Relaxed structures: TaWV2S8

In TaWV2S8, one S atom in 24 (site 4 of 4) was replaced by N, P or Cl. All runs used one cell of 36 atoms, in which the atoms and the lattice relaxed.

TaWV2S8 (P-6m2), spin-polarized, relaxed in HSE06+D3(BJ) (doubtful):
{"group": "P-6m2", "cell": {"a": 3.162, "c": 23.478}, "sites": [["S", "2h", "1/3", "2/3", 0.1883], ["S", "2h", "1/3", "2/3", 0.3125], ["S", "2i", "2/3", "1/3", 0.0679], ["S", "2i", "2/3", "1/3", 0.4342], ["Ta", "1c", "1/3", "2/3", 0], ["V", "2i", "2/3", "1/3", 0.2503], ["W", "1d", "1/3", "2/3", 0.5]]}

N substituting for S (site 4 of 4) in TaWV2S8 (P-6m2), 1 in 24, spin-polarized, relaxed in rVV10:
{"group": "P31m", "cell": {"a": 5.62, "c": 24.403}, "sites": [["N", "1a", 0, 0, 0.4557], ["S", "1a", 0, 0, 0.0663], ["S", "1a", 0, 0, 0.5671], ["S", "1a", 0, 0, 0.934], ["S", "2b", "1/3", "2/3", 0.0663], ["S", "2b", "1/3", "2/3", 0.4328], ["S", "2b", "1/3", "2/3", 0.5591], ["S", "2b", "1/3", "2/3", 0.934], ["S", "3c", 0, 0.3324, 0.3124], ["S", "3c", 0, 0.333, 0.8098], ["S", "3c", 0, 0.3335, 0.1905], ["S", "3c", 0, 0.3341, 0.688], ["Ta", "3c", 0, 0.3333, 0.0001], ["V", "1a", 0, 0, 0.2513], ["V", "1a", 0, 0, 0.7487], ["V", "2b", "1/3", "2/3", 0.2514], ["V", "2b", "1/3", "2/3", 0.749], ["W", "3c", 0, 0.3161, 0.4965]]}

N substituting for S (site 4 of 4) in TaWV2S8 (P-6m2), 1 in 24, spin-polarized, relaxed in HSE06+D3(BJ):
{"group": "P31m", "cell": {"a": 5.461, "c": 23.423}, "sites": [["N", "1a", 0, 0, 0.4537], ["S", "1a", 0, 0, 0.0682], ["S", "1a", 0, 0, 0.5681], ["S", "1a", 0, 0, 0.9322], ["S", "2b", "1/3", "2/3", 0.0682], ["S", "2b", "1/3", "2/3", 0.4312], ["S", "2b", "1/3", "2/3", 0.5608], ["S", "2b", "1/3", "2/3", 0.9322], ["S", "3c", 0, 0.3317, 0.3138], ["S", "3c", 0, 0.3329, 0.8112], ["S", "3c", 0, 0.3337, 0.1892], ["S", "3c", 0, 0.3345, 0.6865], ["Ta", "3c", 0, 0.3333, 0.0002], ["V", "1a", 0, 0, 0.2513], ["V", "1a", 0, 0, 0.7486], ["V", "2b", "1/3", "2/3", 0.2516], ["V", "2b", "1/3", "2/3", 0.749], ["W", "3c", 0, 0.3167, 0.4964]]}

P substituting for S (site 4 of 4) in TaWV2S8 (P-6m2), 1 in 24, spin-polarized, relaxed in rVV10:
{"group": "P31m", "cell": {"a": 5.653, "c": 24.275}, "sites": [["P", "1a", 0, 0, 0.4335], ["S", "1a", 0, 0, 0.0668], ["S", "1a", 0, 0, 0.5631], ["S", "1a", 0, 0, 0.9344], ["S", "2b", "1/3", "2/3", 0.0668], ["S", "2b", "1/3", "2/3", 0.4346], ["S", "2b", "1/3", "2/3", 0.563], ["S", "2b", "1/3", "2/3", 0.9344], ["S", "3c", 0, 0.3323, 0.3132], ["S", "3c", 0, 0.3333, 0.6876], ["S", "3c", 0, 0.3334, 0.8097], ["S", "3c", 0, 0.3337, 0.1913], ["Ta", "3c", 0, 0.3333, 0.0005], ["V", "1a", 0, 0, 0.2518], ["V", "1a", 0, 0, 0.7487], ["V", "2b", "1/3", "2/3", 0.2524], ["V", "2b", "1/3", "2/3", 0.7486], ["W", "3c", 0, 0.3322, 0.4984]]}

P substituting for S (site 4 of 4) in TaWV2S8 (P-6m2), 1 in 24, spin-polarized, relaxed in HSE06+D3(BJ):
{"group": "P31m", "cell": {"a": 5.49, "c": 23.244}, "sites": [["P", "1a", 0, 0, 0.4305], ["S", "1a", 0, 0, 0.0691], ["S", "1a", 0, 0, 0.564], ["S", "1a", 0, 0, 0.9326], ["S", "2b", "1/3", "2/3", 0.0691], ["S", "2b", "1/3", "2/3", 0.4321], ["S", "2b", "1/3", "2/3", 0.5641], ["S", "2b", "1/3", "2/3", 0.9326], ["S", "3c", 0, 0.3316, 0.3158], ["S", "3c", 0, 0.3333, 0.6855], ["S", "3c", 0, 0.3333, 0.8107], ["S", "3c", 0, 0.3343, 0.1908], ["Ta", "3c", 0, 0.3333, 0.0008], ["V", "1a", 0, 0, 0.2528], ["V", "1a", 0, 0, 0.7481], ["V", "2b", "1/3", "2/3", 0.2535], ["V", "2b", "1/3", "2/3", 0.7481], ["W", "3c", 0, 0.3326, 0.4977]]}

Cl substituting for S (site 4 of 4) in TaWV2S8 (P-6m2), 1 in 24, spin-polarized, relaxed in rVV10:
{"group": "P31m", "cell": {"a": 5.639, "c": 24.207}, "sites": [["Cl", "1a", 0, 0, 0.4318], ["S", "1a", 0, 0, 0.0668], ["S", "1a", 0, 0, 0.5623], ["S", "1a", 0, 0, 0.9338], ["S", "2b", "1/3", "2/3", 0.0668], ["S", "2b", "1/3", "2/3", 0.4344], ["S", "2b", "1/3", "2/3", 0.5659], ["S", "2b", "1/3", "2/3", 0.9338], ["S", "3c", 0, 0.3332, 0.6867], ["S", "3c", 0, 0.3333, 0.1914], ["S", "3c", 0, 0.3333, 0.809], ["S", "3c", 0, 0.3334, 0.3135], ["Ta", "3c", 0, 0.3333, 0.0003], ["V", "1a", 0, 0, 0.2522], ["V", "1a", 0, 0, 0.7482], ["V", "2b", "1/3", "2/3", 0.2522], ["V", "2b", "1/3", "2/3", 0.7481], ["W", "3c", 0, 0.3438, 0.5]]}
